Monoclinic PbTe3S from first principles

This crystal was modelled from GeTe3S (Cm; itself made from As2Te3 by substitution) by replacing Ge by Pb.

Structure relaxed by rev-vdW-DF2 in the program VASP.

Computing times, on virtual CPUs of a shared server
Method | k-points | One run
rev-vdW-DF2 (VASP) | 8×8×3 | 2 min on 16 CPUs
r2SCAN (VASP) | 8×8×3 | 4 min on 8 CPUs
HSE06 (VASP) | 5×5×2 | 17 min on 16 CPUs
One run is the wall time to compute the 10-atom cell from scratch, at fixed geometry with those k-points, plus any analysis of its bands, orbitals and charges, which differs between methods.

An atom moved by 0.8 Å as the cell relaxed, so its bonds may not be those that it was built with. The cell's proportions changed by 39% as it relaxed. A machine-learned potential finds that this structure, once disturbed, distorts and gains at least 11 meV per atom. The density of states is a broadened average over interpolated bands, and can be 20% or more from the value at the Fermi level itself. The orbitals' densities at the program's own Fermi level add up to more than the rev-vdW-DF2 density of states. Two such values in three are over 10% too low, and some by half. The formation energy's elemental references include the S8 molecule.

The crystal is monoclinic, Cm (No. 8), with a = 12.205 Å, b = 4.180 Å, c = 13.098 Å, β = 108.5°. Its sites are S 2a (0.0074, 0, 0.5217), 2a (0.0143, 0, 0.7970); Pb 2a (0.2438, 0, 0.5433), 2a (0.8581, 0, 0.1908); Te 2a (0.1108, 0, 0.1908), 2a (0.7860, 0, 0.7335), 2a (0.5724, 0, 0.3483), 2a (0.5246, 0, 0.6629), 2a (0.5595, 0, 0.0071), 2a (0.3231, 0, 0.0045).

Formation energy (eV/atom): rev-vdW-DF2 gives −0.085
Volume per atom (Å³): rev-vdW-DF2 gives 31.68
Density of states at E_F (states/eV per atom): rev-vdW-DF2 gives 0.23

It has no band gap in rev-vdW-DF2, and the states at the Fermi level are mainly Te p.